Relaxed structures: InGaAl2N4

In InGaAl2N4, every Ga atom was replaced by B, Sc or Y. Each began in the structure of InGaAl2N4, and the atoms and the lattice relaxed within its symmetry.

InScAl2N4 (Cm), held on the lattice of InGaAl2N4, relaxed in PBEsol (Quantum ESPRESSO):
{"group": "Cm", "cell": {"a": 11.898, "b": 3.222, "c": 5.601, "beta": 117.8}, "sites": [["Al", "2a", 0.2472, 0.5, 0.0831], ["Al", "2a", 0.2507, 0, 0.5792], ["In", "2a", 0.4953, 0, 0.1644], ["N", "2a", 0.072, 0.5, 0.9022], ["N", "2a", 0.0758, 0, 0.4156], ["N", "2a", 0.294, 0, 0.9593], ["N", "2a", 0.3025, 0.5, 0.4662], ["Sc", "2a", 0.0026, 0, 0.6699]]}
